Crystal record: Hf4P (Pm-3m)

Hf4P was built from Hf4N (Pm-3m) by replacing N by P.

How was it computed?
Our DFT code relaxed the cell in r2SCAN, with our DFT code's soft PAW datasets, plane waves to 500 eV, Gaussian smearing of 0.1 eV. A copy was also relaxed with the hybrid HSE06 (our DFT code) and PBEsol (our DFT code).

Computing times, on virtual CPUs of a shared AMD EPYC server
Method | k-points | One run
r2SCAN (our DFT code) | 8×8×8 | 23 s on 1 CPU
r2SCAN (VASP) | 8×8×8 | not given
PBEsol (our DFT code) | 8×8×8 | 33 s on 1 CPU
r2SCAN (our DFT code, second run) | 8×8×8 | 17 s on 1 CPU
MS-PBEl (VASP) | 8×8×8 | not given
M06-SX (VASP) | 8×8×8 | not given
HSE06 (our DFT code) | 7×7×7 | 28 s on 6 CPUs
One run is the wall time to compute the 5-atom cell from scratch, at fixed geometry with those k-points, plus any analysis of its bands, orbitals and charges, which differs between methods. M06-SX (VASP) takes its exact exchange from every second k-point along each axis.

A machine-learned potential finds that this structure, once disturbed, distorts and gains at least 16 meV per atom. The formation energy's elemental references include orthorhombic P. HSE06 tends to make a metal's bands too wide and its moments too large, so a GGA is often nearer to measurement. The density of states is a broadened average over interpolated bands, and can be 20% or more from the value at the Fermi level itself.

Where are the atoms?
The crystal is cubic (Pm-3m). Its primitive cell in POSCAR format:
Hf4P
1.0
0 3.414 -3.414
0 3.414 3.414
4.8281 0 0
P Hf
1 4
Direct
0.5 0.5 0.5
0 0 0
0 0.5 0.5
0.5 0 0.5
0.5 0.5 0

What does the calculation predict?
Property | Method and value
Formation energy (eV/atom) | r2SCAN gives −0.269, HSE06 gives −0.301, PBEsol gives −0.217
Volume per atom (Å³) | r2SCAN gives 22.51, HSE06 gives 22.59, PBEsol gives 22.01
Bulk modulus (GPa) | HSE06 gives 127, PBEsol gives 124
Density of states at E_F (states/eV per atom) | r2SCAN gives 0.82, HSE06 gives 0.62, PBEsol gives 1.04
Shear modulus (GPa) | HSE06 gives 72, PBEsol gives 60
Debye temperature from elasticity (K) | HSE06 gives 301, PBEsol gives 274

It has no band gap in r2SCAN, and the states at the Fermi level are mainly Hf d. It has none in M06-SX or HSE06 either.

What is known of its stability?
At 0 K, r2SCAN finds it unstable, with imaginary vibration at the zone centre (down to 56i cm⁻¹).